Relaxed structures: DyCuOSe

Films of DyCuOSe with (100) faces were cut to different thicknesses. Each has the bulk's composition, and bare surfaces. The in-plane lattice was held at the bulk's, and all atoms relaxed.

DyCuOSe (P4/nmm), spin-polarized, not the ground state, relaxed in PBEsol:
{"group": "P4/nmm", "origin": 2, "cell": {"a": 3.837, "c": 8.588}, "sites": [["Cu", "2a", 0.25, 0.75, 0], ["Dy", "2c", 0.25, 0.25, 0.6314], ["O", "2b", 0.25, 0.75, 0.5], ["Se", "2c", 0.25, 0.25, 0.1814]]}

DyCuOSe (P4/nmm), spin-polarized, not the ground state, relaxed in r2SCAN:
{"group": "P4/nmm", "origin": 2, "cell": {"a": 3.897, "c": 8.736}, "sites": [["Cu", "2a", 0.25, 0.75, 0], ["Dy", "2c", 0.25, 0.25, 0.6269], ["O", "2b", 0.25, 0.75, 0.5], ["Se", "2c", 0.25, 0.25, 0.1778]]}

The (100) surface of DyCuOSe (P4/nmm), 3.8 Å film, spin-polarized, not the ground state, relaxed in PBEsol:
8
Lattice="3.8365 0 0 0 8.5881 0 0 0 14.9182" pbc="T T F"
Se 1.918 7.415 5.976
O 0 3.728 6.615
Cu 0 8.491 6.781
Dy 1.918 2.959 7.327
Dy 0 5.629 7.591
Cu 1.918 0.097 8.138
O 1.918 4.86 8.304
Se 0 1.173 8.942

The (100) surface of DyCuOSe (P4/nmm), 3.8 Å film, spin-polarized, not the ground state, relaxed in r2SCAN:
8
Lattice="3.8967 0 0 0 8.7364 0 0 0 14.9182" pbc="T T F"
Se 1.948 7.509 6.008
O 0 3.8 6.621
Cu 0 8.599 6.797
Dy 1.948 3.028 7.352
Dy 0 5.708 7.567
Cu 1.948 0.138 8.121
O 1.948 4.936 8.297
Se 0 1.228 8.91
